Relaxed structures: In2AsSb

One point defect at a time was put into In2AsSb: In vacancy (next to 1 As and 3 Sb); Sb interstitial. The perfect cell has 36 atoms. Its lattice was held, and the atoms relaxed.

A neutral In vacancy (next to 1 As and 3 Sb) in In2AsSb (P3m1), 36-atom cell, relaxed in PBEsol (VASP):
{"group": "R3m", "cell": {"a": 13.347, "c": 21.978}, "sites": [["As", "3a", 0, 0, 0.0426], ["As", "3a", 0, 0, 0.3739], ["As", "3a", 0, 0, 0.7267], ["As", "18c", 0.0008, 0.3309, 0.7071], ["In", "3a", 0, 0, 0.1613], ["In", "3a", 0, 0, 0.494], ["In", "9b", 0.2088, 0.1044, 0.6728], ["In", "9b", 0.2199, 0.1099, 0.0006], ["In", "9b", 0.2212, 0.4424, 0.007], ["In", "18c", 0.0119, 0.3422, 0.4947], ["Sb", "9b", 0.1739, 0.087, 0.8711], ["Sb", "9b", 0.221, 0.442, 0.8774], ["Sb", "9b", 0.2215, 0.4429, 0.2089]]}

A neutral Sb interstitial in In2AsSb (P3m1), 36-atom cell, spin-polarized, relaxed in PBEsol (VASP):
{"group": "R3m", "cell": {"a": 13.347, "c": 21.978}, "sites": [["As", "9b", 0.2127, 0.1063, 0.4887], ["As", "9b", 0.2189, 0.1095, 0.1485], ["As", "9b", 0.2221, 0.4442, 0.4842], ["In", "9b", 0.095, 0.5475, 0.7837], ["In", "9b", 0.1103, 0.5551, 0.4512], ["In", "9b", 0.1103, 0.5551, 0.1152], ["In", "9b", 0.217, 0.1085, 0.2684], ["In", "9b", 0.2204, 0.4409, 0.6042], ["In", "9b", 0.2208, 0.1104, 0.6091], ["Sb", "3a", 0, 0, 0.0574], ["Sb", "9b", 0.1082, 0.5541, 0.6522], ["Sb", "9b", 0.1105, 0.5553, 0.3226], ["Sb", "9b", 0.1107, 0.2215, 0.3202]]}
